Computed properties of Cu2MoCl6 (R3)

The starting structure is a calculated one from the Alexandria database (agm005724066).

Method
r2SCAN+D3(BJ): meta-GGA DFT (our DFT code), gave the structure
rVV10: plane-wave DFT (our DFT code), relaxed for itself
MS0: meta-GGA DFT (VASP), at the r2SCAN+D3(BJ) geometry

Computing times, on virtual CPUs of a shared AMD EPYC server
Method | k-points | One run
r2SCAN+D3(BJ) (our DFT code) | 6×6×6 | 2.4 min on 1 CPU
r2SCAN+D3(BJ) (VASP) | 6×6×6 | not given
rVV10 (our DFT code) | 6×6×6 | 81 s on 1 CPU
r2SCAN (our DFT code) | 6×6×6 | 3.9 min on 1 CPU
MS0 (VASP) | 6×6×6 | not given
HSE06+D3(BJ) (our DFT code) | 6×6×6 | 72 s on 12 CPUs
PBEsol+DMFT (w2dynamics) | 6×6×6 | not given
One run is the wall time to compute the 9-atom cell from scratch, at fixed geometry with those k-points, plus any analysis of its bands, orbitals and charges, which differs between methods. DMFT's k-points and times are for primitive cells, which can have fewer atoms, and one run covers its bands and all the iterations of its loop.

r2SCAN+D3(BJ) often misses the gap of magnetic compounds like this one. MS0 is the first meta-GGA “made simple”. The density of states is a broadened average over interpolated bands, and can be 20% or more from the value at the Fermi level itself. Bulk Cu2MoCl6 was computed with parallel spins. At its relaxed geometry under rVV10, the lower of two antiparallel starts ends about 15 meV per magnetic atom higher, and no other order was tried.

Structure
The crystal is trigonal (R3). Its primitive cell in POSCAR format:
Cu2MoCl6
1.0
3.1282 1.8061 5.7887
-3.1282 1.8061 5.7887
0 -3.6122 5.7887
Cl Cu Mo
6 2 1
Direct
0.2091 0.8346 0.5024
0.8346 0.5024 0.2091
0.5024 0.2091 0.8346
0.373 0.6695 0.9927
0.6695 0.9927 0.373
0.9927 0.373 0.6695
0.0081 0.0081 0.0081
0.8494 0.8494 0.8494
0.596 0.596 0.596

Stability
At 0 K, rVV10 finds no imaginary vibration at the zone centre.

Properties
Property | r2SCAN+D3(BJ) | rVV10 | MS0
Formation energy (eV/atom) | −0.925 | −0.871 | n/a
Spin moment per atom (μB) | 0.22 | 0.22 | 0.22
Volume per atom (Å³) | 21.80 | 22.32 | n/a
Bulk modulus (GPa) | n/a | 24 | n/a
Density of states at E_F (states/eV per atom) | 0.54 | 0.55 | 0.48
Shear modulus (GPa) | n/a | 7 | n/a
Highest phonon at Γ (cm⁻¹) | n/a | 307 | n/a

It has no band gap in r2SCAN+D3(BJ), and the states at the Fermi level are mainly Mo d, Cl p and Cu d. Dynamical mean-field theory (PBEsol+DMFT in w2dynamics; U = 3.7 eV and J = 0.53 eV on Mo d; a static U of 4 eV on Cl p) describes the paramagnet at 600 K. Such results depend on U and J, and some true Mott insulators stay metals. The paramagnet is a bad metal with frozen moments, and no quasiparticles at the Fermi level. It has unscreened d moments of up to 2.2 μB.